Relaxed structures: Sn4GeSeTe4

One point defect at a time was put into Sn4GeSeTe4: Sn vacancy (site 3 of 4); Ge-on-Sn antisite (site 4 of 4). The perfect cell has 30 atoms. Its lattice was held, and the atoms relaxed.

A neutral Sn vacancy (site 3 of 4) in Sn4GeSeTe4 (Cm), 30-atom cell, relaxed in PBEsol (VASP):
29
Lattice="6.5067 3.7566 0 -6.5067 3.7566 0 0 -2.5044 17.8847" pbc="T T T"
Te -2.169 1.222 1.444
Te 2.154 1.266 1.444
Te 0.015 5.023 1.444
Sn 4.338 2.412 3.492
Sn -4.39 2.519 3.478
Sn 0.052 2.519 3.478
Te -0.003 -0.013 5.219
Te 2.172 3.743 5.219
Te -2.169 3.761 5.28
Sn 2.179 1.249 7.18
Sn -0.01 5.006 7.18
Te 4.338 2.526 8.895
Te -4.339 2.54 8.964
Te 0.001 2.54 8.964
Sn 0.038 -0.024 10.805
Sn 2.131 3.733 10.805
Sn -2.169 3.836 10.792
Te -2.169 1.312 12.71
Te 2.151 1.263 12.678
Te 0.018 5.02 12.678
Sn -4.276 2.467 14.627
Sn -0.062 2.467 14.627
Sn 4.338 2.515 14.612
Se -0.069 0.014 16.193
Se -2.169 3.802 16.192
Se 2.238 3.77 16.193
Ge -2.169 1.133 17.741
Ge 2.224 1.253 17.788
Ge 6.452 1.253 17.788

A neutral Ge-on-Sn antisite (site 4 of 4) in Sn4GeSeTe4 (Cm), 30-atom cell, relaxed in PBEsol (VASP):
30
Lattice="6.5067 3.7566 0 -6.5067 3.7566 0 0 -2.5044 17.8847" pbc="T T T"
Te -2.169 1.202 1.445
Te 2.217 1.286 1.451
Te -0.048 5.043 1.451
Sn -4.338 2.504 3.388
Sn 0 2.504 3.388
Ge 4.338 2.503 3.509
Te -0.077 -0.042 5.093
Te 2.246 3.715 5.093
Te -2.169 3.854 5.093
Sn 2.155 1.243 7.137
Sn -2.169 1.264 7.138
Sn 0.014 5 7.137
Te -4.334 2.506 8.902
Te -0.003 2.506 8.902
Te 4.338 2.504 8.863
Sn 0.001 -0.001 10.929
Sn -2.169 3.754 10.932
Sn 2.168 3.755 10.929
Te -2.169 1.253 12.68
Te 2.166 1.251 12.682
Te 0.002 5.007 12.682
Sn -4.328 2.506 14.725
Sn -0.01 2.506 14.725
Sn 4.338 2.483 14.722
Se -0.004 0 16.208
Se -2.169 3.761 16.198
Se 2.173 3.757 16.208
Ge -2.169 1.204 17.833
Ge -6.467 1.275 17.829
Ge 2.129 1.275 17.829
